Relaxed structures: Ga7As6Sb

In Ga7As6Sb, one As atom in 12 (site 1 of 3) was replaced by Si, S or Ge. All runs used one cell of 28 atoms, in which the atoms and the lattice relaxed.

Ga7As6Sb (Cm), relaxed in r2SCAN (our DFT code):
{"group": "Cm", "cell": {"a": 7.019, "b": 28.387, "c": 4.054, "beta": 125.27}, "sites": [["As", "4b", 0.2489, 0.4257, 0.7488], ["As", "4b", 0.2505, 0.1458, 0.7504], ["As", "4b", 0.2513, 0.2858, 0.7512], ["Ga", "2a", 0.4705, 0.5, 0.9706], ["Ga", "4b", 0.0039, 0.2843, 0.0039], ["Ga", "4b", 0.005, 0.144, 0.005], ["Ga", "4b", 0.0055, 0.4234, 0.0056], ["Sb", "2a", 0.2495, 0, 0.7494]]}

Ga7As6Sb (Cm), relaxed in PBEsol (our DFT code):
{"group": "Cm", "cell": {"a": 7.009, "b": 28.338, "c": 4.046, "beta": 125.23}, "sites": [["As", "4b", 0.2488, 0.2142, 0.2489], ["As", "4b", 0.2497, 0.3542, 0.2497], ["As", "4b", 0.2511, 0.0743, 0.2512], ["Ga", "2a", 0.03, 0, 0.0299], ["Ga", "4b", 0.4946, 0.0767, 0.9945], ["Ga", "4b", 0.4949, 0.356, 0.9949], ["Ga", "4b", 0.4959, 0.2157, 0.9958], ["Sb", "2a", 0.25, 0.5, 0.25]]}

Ga7As6Sb (Cm), relaxed in vdW-DF3-opt2 (Quantum ESPRESSO):
{"group": "Cm", "cell": {"a": 7.04, "b": 28.465, "c": 4.062, "beta": 125.21}, "sites": [["As", "4b", 0.2489, 0.4257, 0.7489], ["As", "4b", 0.2504, 0.1459, 0.7503], ["As", "4b", 0.2513, 0.2858, 0.7512], ["Ga", "2a", 0.4694, 0.5, 0.9696], ["Ga", "4b", 0.0042, 0.2842, 0.0042], ["Ga", "4b", 0.0051, 0.144, 0.0052], ["Ga", "4b", 0.0053, 0.4232, 0.0054], ["Sb", "2a", 0.2501, 0, 0.75]]}

Ga7As6Sb (Cm), relaxed in r2SCAN+rVV10 (our DFT code):
{"group": "Cm", "cell": {"a": 6.993, "b": 28.28, "c": 4.038, "beta": 125.26}, "sites": [["As", "4b", 0.2487, 0.2142, 0.2488], ["As", "4b", 0.2496, 0.3542, 0.2496], ["As", "4b", 0.2511, 0.0743, 0.2512], ["Ga", "2a", 0.03, 0, 0.0299], ["Ga", "4b", 0.4945, 0.0767, 0.9945], ["Ga", "4b", 0.4949, 0.356, 0.9949], ["Ga", "4b", 0.496, 0.2157, 0.9959], ["Sb", "2a", 0.2504, 0.5, 0.2504]]}

Ga7As6Sb (started in Cm), relaxed in HSE06 (our DFT code):
{"group": "Imm2", "cell": {"a": 4.065, "b": 28.466, "c": 5.744}, "sites": [["As", "4d", 0, 0.0742, 0.7489], ["As", "4d", 0, 0.2142, 0.7514], ["As", "4d", 0, 0.3543, 0.7505], ["Ga", "2a", 0, 0, 0.971], ["Ga", "4d", 0, 0.144, 0.0048], ["Ga", "4d", 0, 0.2844, 0.0038], ["Ga", "4d", 0, 0.4235, 0.0054], ["Sb", "2b", 0, 0.5, 0.7495]]}

Si substituting for As (site 1 of 3) in Ga7As6Sb (Cm), 1 in 12, relaxed in r2SCAN (our DFT code):
28
Lattice="4.0566 0.0003 5.7358 4.0301 -0.0003 -5.717 -2.0151 14.2024 2.8593" pbc="T T T"
Ga 2.011 2.199 -2.829
Ga 2.011 10.088 -2.829
As 4.036 2.125 -1.425
As 4.037 6.087 -1.433
As 4.037 10.049 -1.418
Ga 4.048 0.01 -0.182
Ga 4.045 8.057 0.046
Ga 0.005 12.026 0.025
Ga 4.046 12.013 0.032
Ga 4.044 4.117 0.053
Sb 2.02 0.002 1.443
As 2.004 4.147 1.441
As 6.077 4.152 1.45
As 2.006 8.112 1.446
As 2.022 12.093 1.436
Sb 6.065 0.011 1.452
As 6.078 8.105 1.455
Ga 2.039 2.194 2.897
Ga 2.09 6.128 2.923
Ga 6.023 6.127 2.936
Ga 2.039 10.096 2.897
As 4.047 2.105 4.316
Si 4.044 6.085 4.315
As 4.049 10.063 4.321
Ga 4.065 4.15 5.72
Ga 4.066 8.019 5.718
As 2.034 12.08 7.16
Ga 2.047 14.193 8.402

Si substituting for As (site 1 of 3) in Ga7As6Sb (Cm), 1 in 12, relaxed in PBEsol (our DFT code):
28
Lattice="4.0492 0.0002 5.7251 4.0214 -0.0001 -5.7054 -2.0106 14.1736 2.8531" pbc="T T T"
Ga 2.006 2.197 -2.823
Ga 2.006 10.068 -2.823
As 4.027 2.122 -1.422
As 4.029 6.073 -1.435
As 4.028 10.025 -1.416
Ga 4.04 0.011 -0.181
Ga 4.038 8.036 0.047
Ga 0.006 12.002 0.024
Ga 4.038 11.987 0.031
Ga 4.037 4.109 0.054
Sb 2.016 0.002 1.444
As 1.999 4.143 1.437
As 6.067 4.147 1.446
As 2 8.096 1.442
As 2.018 12.069 1.434
Sb 6.053 0.013 1.453
As 6.069 8.089 1.451
Ga 2.037 2.191 2.892
Ga 2.086 6.118 2.917
Ga 6.011 6.117 2.931
Ga 2.036 10.077 2.892
As 4.04 2.101 4.31
Si 4.037 6.069 4.305
As 4.041 10.04 4.314
Ga 4.057 4.139 5.71
Ga 4.058 8 5.707
As 2.031 12.054 7.146
Ga 2.044 14.162 8.386

Si substituting for As (site 1 of 3) in Ga7As6Sb (Cm), 1 in 12, relaxed in vdW-DF3-opt2 (Quantum ESPRESSO):
28
Lattice="4.0659 0.0003 5.7494 4.0398 -0.0004 -5.7309 -2.02 14.2353 2.8662" pbc="T T T"
Ga 2.015 2.207 -2.835
Ga 2.015 10.111 -2.835
As 4.045 2.132 -1.429
As 4.047 6.1 -1.439
As 4.046 10.069 -1.423
Ga 4.058 0.011 -0.183
Ga 4.054 8.072 0.047
Ga 4.055 12.038 0.031
Ga 0.005 12.053 0.025
Ga 4.054 4.127 0.055
Sb 2.025 0.002 1.448
As 2.008 4.16 1.444
As 2.009 8.132 1.449
As 2.027 12.121 1.439
Sb 6.079 0.012 1.457
As 6.093 4.164 1.452
As 6.094 8.124 1.457
Ga 2.044 2.201 2.904
Ga 2.094 6.145 2.929
Ga 6.039 6.144 2.942
Ga 2.044 10.121 2.905
As 4.056 2.11 4.327
Si 4.055 6.097 4.324
As 4.058 10.084 4.332
Ga 4.074 4.156 5.734
Ga 4.075 8.037 5.732
As 2.038 12.106 7.176
Ga 2.051 14.223 8.422

Si substituting for As (site 1 of 3) in Ga7As6Sb (Cm), 1 in 12, relaxed in r2SCAN+rVV10 (our DFT code):
28
Lattice="4.0415 0.0003 5.7146 4.014 -0.0004 -5.6951 -2.0071 14.1499 2.8485" pbc="T T T"
Ga 2.003 2.193 -2.817
Ga 2.003 10.05 -2.817
As 4.02 2.118 -1.419
As 4.021 6.064 -1.429
As 4.021 10.01 -1.413
Ga 4.033 0.01 -0.183
Ga 4.03 8.025 0.047
Ga 0.005 11.981 0.025
Ga 4.031 11.967 0.032
Ga 4.029 4.102 0.053
Sb 2.013 0.002 1.439
Sb 6.042 0.012 1.449
As 1.996 4.134 1.435
As 6.054 4.138 1.444
As 1.998 8.084 1.44
As 6.055 8.076 1.449
As 2.014 12.048 1.432
Ga 2.032 2.187 2.886
Ga 2.081 6.107 2.911
Ga 6.001 6.106 2.925
Ga 2.032 10.059 2.887
As 4.032 2.097 4.301
Si 4.029 6.061 4.298
As 4.034 10.025 4.306
Ga 4.05 4.132 5.7
Ga 4.051 7.988 5.697
As 2.027 12.034 7.134
Ga 2.04 14.139 8.37

Si substituting for As (site 1 of 3) in Ga7As6Sb (Cm), 1 in 12, relaxed in HSE06 (our DFT code):
28
Lattice="4.0378 0.0002 5.7652 4.0338 -0.0005 -5.7622 -2.0174 14.252 2.882" pbc="T T T"
Ga 2.009 2.213 -2.854
Ga 2.008 10.118 -2.85
As 4.035 2.135 -1.439
As 4.035 6.108 -1.443
As 4.034 10.082 -1.434
Ga 4.038 0.01 -0.212
Ga 4.036 4.135 0.047
Ga 4.035 8.084 0.039
Ga 4.035 12.049 0.02
Ga 0.001 12.062 0.02
As 2.002 4.164 1.449
As 6.069 4.166 1.45
As 2.018 12.132 1.444
Sb 2.016 0.002 1.46
Sb 6.056 0.011 1.463
As 2.003 8.14 1.456
As 6.069 8.136 1.456
Ga 2.028 2.208 2.907
Ga 5.999 6.15 2.936
Ga 2.075 6.151 2.933
Ga 2.027 10.127 2.913
As 4.036 2.114 4.338
Si 4.036 6.106 4.343
As 4.036 10.097 4.344
Ga 4.038 8.047 5.748
Ga 4.038 4.166 5.751
As 2.019 12.118 7.205
Ga 2.021 14.242 8.429

S substituting for As (site 1 of 3) in Ga7As6Sb (Cm), 1 in 12, relaxed in r2SCAN (our DFT code):
28
Lattice="4.073 -0.0015 5.7426 4.0638 0.0009 -5.7361 -2.033 14.2163 2.865" pbc="T T T"
Ga 2.045 2.164 -2.852
Ga 2.042 10.135 -2.855
Ga 2.055 6.131 -2.828
As 4.066 2.104 -1.444
As 4.065 6.091 -1.398
As 4.064 10.08 -1.436
Ga 4.071 4.078 0.024
Ga 4.07 8.099 0.016
Ga 0.001 12.017 0.017
Ga 4.068 12.045 0.03
Ga 0.001 4.094 0.057
Ga -0.002 8.094 0.05
Sb 2.03 0.003 1.422
As 2.048 4.161 1.447
As 2.046 8.107 1.448
As 2.031 12.096 1.415
As 6.092 4.154 1.451
As 6.089 8.109 1.454
Ga 2.035 14.205 2.694
Ga 2.027 2.175 2.893
Ga 2.011 6.132 2.912
Ga 2.027 10.125 2.89
As 4.073 2.148 4.276
As 4.071 10.041 4.287
Sb 4.074 14.2 4.287
S 4.066 6.101 4.362
Ga 4.075 0.02 5.556
As 2.042 12.111 7.154

S substituting for As (site 1 of 3) in Ga7As6Sb (Cm), 1 in 12, relaxed in PBEsol (our DFT code):
28
Lattice="4.057 -0.0011 5.7288 4.0561 0.0005 -5.7282 -2.0291 14.2014 2.8622" pbc="T T T"
Ga 2.041 2.159 -2.849
Ga 2.044 6.125 -2.827
Ga 2.037 10.129 -2.849
As 4.056 2.098 -1.443
As 4.055 6.082 -1.396
As 4.054 10.069 -1.435
Ga 4.059 4.069 0.021
Ga -0.005 8.073 0.047
Ga 4.058 8.09 0.013
Ga -0.001 11.998 0.02
Ga 4.057 12.031 0.03
Ga -0.002 4.1 0.051
Sb 2.023 0.002 1.421
As 6.072 4.15 1.444
As 2.043 4.158 1.441
As 2.041 8.102 1.444
As 6.069 8.105 1.449
As 2.025 12.084 1.414
Ga 2.028 14.189 2.691
Ga 2.018 2.173 2.886
Ga 2.008 6.128 2.903
Ga 2.018 10.116 2.885
As 4.06 2.151 4.266
S 4.054 6.093 4.34
As 4.058 10.024 4.279
Sb 4.061 14.181 4.284
Ga 4.056 0.027 5.541
As 2.031 12.104 7.145

S substituting for As (site 1 of 3) in Ga7As6Sb (Cm), 1 in 12, relaxed in vdW-DF3-opt2 (Quantum ESPRESSO):
28
Lattice="4.0769 -0.0016 5.757 4.0752 0.0011 -5.7557 -2.0385 14.2659 2.8744" pbc="T T T"
Ga 2.05 2.171 -2.861
Ga 2.047 10.175 -2.863
Ga 2.059 6.155 -2.849
As 4.075 2.108 -1.45
As 4.073 6.111 -1.402
As 4.073 10.115 -1.442
Ga 4.078 4.089 0.02
Ga -0.004 8.122 0.048
Ga 4.077 8.128 0.012
Ga -0.001 12.056 0.02
Ga 4.077 12.085 0.029
Ga -0.002 4.107 0.056
Sb 2.034 0.002 1.428
As 2.054 4.174 1.448
As 2.052 8.142 1.449
As 2.035 12.139 1.42
As 6.1 4.166 1.451
As 6.098 8.144 1.454
Ga 2.038 14.254 2.703
Ga 2.029 2.182 2.902
Ga 2.012 6.156 2.91
Ga 2.028 10.164 2.9
As 4.08 2.154 4.287
As 4.078 10.075 4.298
Sb 4.08 14.247 4.302
S 4.074 6.12 4.362
Ga 4.076 0.022 5.57
As 2.042 12.155 7.178

S substituting for As (site 1 of 3) in Ga7As6Sb (Cm), 1 in 12, relaxed in r2SCAN+rVV10 (our DFT code):
28
Lattice="4.0568 -0.0016 5.7183 4.0474 0.0008 -5.7116 -2.0249 14.1606 2.8528" pbc="T T T"
Ga 2.037 2.157 -2.841
Ga 2.044 6.108 -2.811
Ga 2.033 10.096 -2.842
As 4.05 2.096 -1.437
As 4.049 6.065 -1.392
As 4.048 10.039 -1.43
Ga 4.056 4.061 0.026
Ga 4.054 8.065 0.016
Ga 0.001 11.967 0.015
Ga 4.052 11.996 0.029
Ga 0.001 4.081 0.058
Ga -0.002 8.058 0.052
Sb 2.022 0.003 1.416
As 2.04 4.149 1.441
As 6.068 4.141 1.445
As 2.038 8.075 1.442
As 6.065 8.077 1.449
As 2.022 12.047 1.409
Ga 2.027 14.149 2.68
Ga 2.018 2.168 2.879
Ga 2.005 6.11 2.903
Ga 2.018 10.085 2.877
As 4.057 2.144 4.256
S 4.049 6.075 4.343
As 4.055 9.997 4.268
Sb 4.058 14.144 4.27
Ga 4.059 0.023 5.528
As 2.034 12.064 7.123

S substituting for As (site 1 of 3) in Ga7As6Sb (Cm), 1 in 12, relaxed in HSE06 (our DFT code):
28
Lattice="4.0859 -0.0008 5.7467 4.083 0.0011 -5.7447 -2.041 14.2447 2.8701" pbc="T T T"
Ga 2.056 2.169 -2.857
Ga 2.054 10.154 -2.86
Ga 2.069 6.145 -2.826
As 4.083 2.108 -1.444
As 4.083 6.102 -1.397
As 4.082 10.101 -1.438
Ga -0.001 4.103 0.049
Ga 4.085 4.087 0.031
Ga 0 8.107 0.042
Ga 4.085 8.116 0.022
Ga 0.003 12.046 0.016
Ga 4.084 12.072 0.029
Sb 2.036 0.003 1.422
As 2.051 4.172 1.449
As 2.039 12.124 1.417
As 6.118 4.169 1.451
As 2.052 8.122 1.451
As 6.118 8.123 1.452
Ga 2.042 14.235 2.702
Ga 2.03 2.177 2.895
Ga 2.016 6.144 2.923
Ga 2.032 10.147 2.893
As 4.087 2.145 4.274
S 4.087 6.112 4.346
As 4.089 10.067 4.285
Sb 4.091 14.232 4.289
Ga 4.087 0.016 5.56
As 2.049 12.135 7.158

Ge substituting for As (site 1 of 3) in Ga7As6Sb (Cm), 1 in 12, relaxed in r2SCAN (our DFT code):
28
Lattice="4.0617 0.0003 5.7431 4.0351 -0.0003 -5.7243 -2.0177 14.2179 2.8629" pbc="T T T"
Ga 2.014 2.199 -2.829
Ga 1.992 6.134 -2.819
Ga 2.014 10.101 -2.83
As 4.041 2.125 -1.427
As 4.042 6.094 -1.431
As 4.042 10.063 -1.42
Ga 4.053 0.01 -0.179
Ga 0.01 4.121 -0.005
Ga 0.01 8.057 -0.009
Ga 4.049 8.07 0.045
Ga 0.006 12.048 0.027
Ga 4.051 12.027 0.033
Ga 4.048 4.118 0.051
Sb 2.023 0 1.445
As 2.008 4.143 1.443
As 2.01 8.13 1.447
As 2.025 12.109 1.438
Sb 6.073 0.014 1.453
As 6.083 4.15 1.452
As 6.084 8.12 1.456
Ga 2.042 2.191 2.903
Ga 2.069 6.136 2.908
Ga 2.042 10.113 2.903
As 4.052 2.093 4.32
Ge 4.046 6.089 4.321
As 4.054 10.088 4.325
As 2.037 12.09 7.168
Ga 2.049 14.199 8.416

Ge substituting for As (site 1 of 3) in Ga7As6Sb (Cm), 1 in 12, relaxed in PBEsol (our DFT code):
28
Lattice="4.0547 0.0002 5.7331 4.0267 -0.0002 -5.7132 -2.0133 14.1903 2.8571" pbc="T T T"
Ga 2.008 2.198 -2.823
Ga 1.988 6.125 -2.814
Ga 2.009 10.082 -2.824
As 4.033 2.123 -1.424
As 4.034 6.081 -1.431
As 4.034 10.039 -1.418
Ga 4.045 0.012 -0.178
Ga 0.009 4.109 -0.005
Ga 0.01 8.041 -0.01
Ga 4.043 8.051 0.046
Ga 0.006 12.026 0.027
Ga 4.043 12.002 0.033
Ga 4.041 4.11 0.053
Sb 2.019 0 1.446
As 2.003 4.138 1.439
As 6.073 4.146 1.448
As 2.005 8.116 1.443
As 2.021 12.087 1.436
Sb 6.061 0.016 1.454
As 6.075 8.105 1.452
Ga 2.039 2.188 2.899
Ga 2.065 6.126 2.902
Ga 2.039 10.095 2.898
As 4.045 2.086 4.315
Ge 4.04 6.074 4.311
As 4.047 10.068 4.318
As 2.034 12.065 7.155
Ga 2.047 14.168 8.401

Ge substituting for As (site 1 of 3) in Ga7As6Sb (Cm), 1 in 12, relaxed in vdW-DF3-opt2 (Quantum ESPRESSO):
28
Lattice="4.0707 0.0003 5.7565 4.0445 -0.0004 -5.7379 -2.0224 14.2498 2.8698" pbc="T T T"
Ga 2.018 2.207 -2.836
Ga 1.995 6.15 -2.824
Ga 2.018 10.124 -2.836
As 4.05 2.132 -1.431
As 4.052 6.107 -1.436
As 4.051 10.081 -1.425
Ga 4.062 0.011 -0.181
Ga 0.009 4.131 -0.006
Ga 0.01 8.071 -0.011
Ga 4.059 8.085 0.046
Ga 0.006 12.074 0.027
Ga 4.06 12.051 0.032
Ga 4.058 4.128 0.053
Sb 2.027 -0.001 1.449
As 2.012 4.156 1.446
As 2.03 12.136 1.441
Sb 6.087 0.015 1.458
As 6.098 4.163 1.454
As 2.013 8.149 1.45
As 6.099 8.138 1.459
Ga 2.047 2.198 2.909
Ga 2.076 6.152 2.917
Ga 2.047 10.137 2.91
As 4.061 2.098 4.331
Ge 4.057 6.101 4.33
As 4.063 10.108 4.336
As 2.041 12.116 7.184
Ga 2.054 14.229 8.435

Ge substituting for As (site 1 of 3) in Ga7As6Sb (Cm), 1 in 12, relaxed in r2SCAN+rVV10 (our DFT code):
28
Lattice="4.0463 0.0003 5.7213 4.0187 -0.0004 -5.7018 -2.0095 14.1643 2.8518" pbc="T T T"
Ga 2.005 2.193 -2.818
Ga 1.984 6.113 -2.808
Ga 2.006 10.063 -2.818
As 4.025 2.119 -1.421
As 4.026 6.07 -1.426
As 4.026 10.022 -1.415
Ga 4.037 0.011 -0.18
Ga 0.01 4.104 -0.005
Ga 0.01 8.025 -0.009
Ga 4.034 8.037 0.045
Ga 0.006 12.002 0.028
Ga 4.035 11.979 0.034
Ga 4.033 4.103 0.052
Sb 2.015 0 1.441
As 2 4.13 1.437
As 6.059 4.137 1.446
As 2.002 8.101 1.441
As 2.017 12.063 1.434
Sb 6.049 0.015 1.45
As 6.061 8.09 1.451
Ga 2.035 2.184 2.892
Ga 2.06 6.115 2.896
Ga 2.034 10.076 2.893
As 4.037 2.084 4.305
Ge 4.03 6.064 4.304
As 4.039 10.049 4.309
As 2.03 12.043 7.141
Ga 2.042 14.144 8.383

Ge substituting for As (site 1 of 3) in Ga7As6Sb (Cm), 1 in 12, relaxed in HSE06 (our DFT code):
28
Lattice="4.0453 0 5.7685 4.0414 -0.0001 -5.7656 -2.0209 14.2741 2.883" pbc="T T T"
Ga 2.012 2.207 -2.851
Ga 2.012 10.143 -2.849
As 4.042 2.132 -1.441
As 4.042 6.118 -1.437
As 4.042 10.105 -1.435
Ga 4.045 0.01 -0.199
Ga 4.043 4.13 0.042
Ga 4.043 8.107 0.034
Ga 0.001 12.096 0.024
Ga 4.043 12.074 0.023
As 2.008 4.155 1.449
As 2.022 12.157 1.445
Sb 2.02 0 1.457
Sb 6.067 0.014 1.46
As 6.078 4.159 1.45
As 2.009 8.166 1.455
As 6.077 8.16 1.455
Ga 2.032 2.199 2.914
Ga 2.055 6.16 2.905
Ga 6.036 6.159 2.908
Ga 2.031 10.154 2.917
As 4.044 2.097 4.339
As 4.044 10.132 4.345
Ge 4.043 6.112 4.352
Ga 4.046 4.131 5.763
Ga 4.047 8.095 5.758
As 2.023 12.136 7.208
Ga 2.024 14.253 8.447
